Relaxed structures: ScAl5N6

In ScAl5N6, every Al atom was replaced by Ga or In. Each began in the structure of ScAl5N6, and the atoms and the lattice relaxed within its symmetry.

ScAl5N6 (P-4m2), relaxed in PBEsol (VASP):
{"group": "P-4m2", "cell": {"a": 3.146, "c": 13.413}, "sites": [["Al", "1d", 0, 0, 0.5], ["Al", "2e", 0, 0, 0.1795], ["Al", "2f", 0.5, 0.5, 0.34], ["N", "2g", 0, 0.5, 0.0989], ["N", "2g", 0, 0.5, 0.42], ["N", "2g", 0, 0.5, 0.74], ["Sc", "1b", 0.5, 0.5, 0]]}

ScGa5N6 (P-4m2), relaxed in PBEsol (VASP):
{"group": "P-4m2", "cell": {"a": 3.22, "c": 13.685}, "sites": [["Ga", "1d", 0, 0, 0.5], ["Ga", "2e", 0, 0, 0.1757], ["Ga", "2f", 0.5, 0.5, 0.3381], ["N", "2g", 0, 0.5, 0.094], ["N", "2g", 0, 0.5, 0.419], ["N", "2g", 0, 0.5, 0.7427], ["Sc", "1b", 0.5, 0.5, 0]]}

ScIn5N6 (P-4m2), relaxed in PBEsol (VASP):
{"group": "P-4m2", "cell": {"a": 3.52, "c": 14.809}, "sites": [["In", "1d", 0, 0, 0.5], ["In", "2e", 0, 0, 0.1619], ["In", "2f", 0.5, 0.5, 0.3311], ["N", "2g", 0, 0.5, 0.0767], ["N", "2g", 0, 0.5, 0.4155], ["N", "2g", 0, 0.5, 0.7533], ["Sc", "1b", 0.5, 0.5, 0]]}

ScGa5N6 (P-4m2), held on the lattice of ScAl5N6, relaxed in r2SCAN (VASP):
{"group": "P-4m2", "cell": {"a": 3.143, "c": 13.411}, "sites": [["Ga", "1d", 0, 0, 0.5], ["Ga", "2e", 0, 0, 0.1763], ["Ga", "2f", 0.5, 0.5, 0.3383], ["N", "2g", 0, 0.5, 0.095], ["N", "2g", 0, 0.5, 0.4192], ["N", "2g", 0, 0.5, 0.7424], ["Sc", "1b", 0.5, 0.5, 0]]}

ScGa5N6 (P-4m2), held on the lattice of ScAl5N6, relaxed in PBEsol (VASP):
{"group": "P-4m2", "cell": {"a": 3.146, "c": 13.413}, "sites": [["Ga", "1d", 0, 0, 0.5], ["Ga", "2e", 0, 0, 0.1758], ["Ga", "2f", 0.5, 0.5, 0.3381], ["N", "2g", 0, 0.5, 0.0945], ["N", "2g", 0, 0.5, 0.419], ["N", "2g", 0, 0.5, 0.7427], ["Sc", "1b", 0.5, 0.5, 0]]}
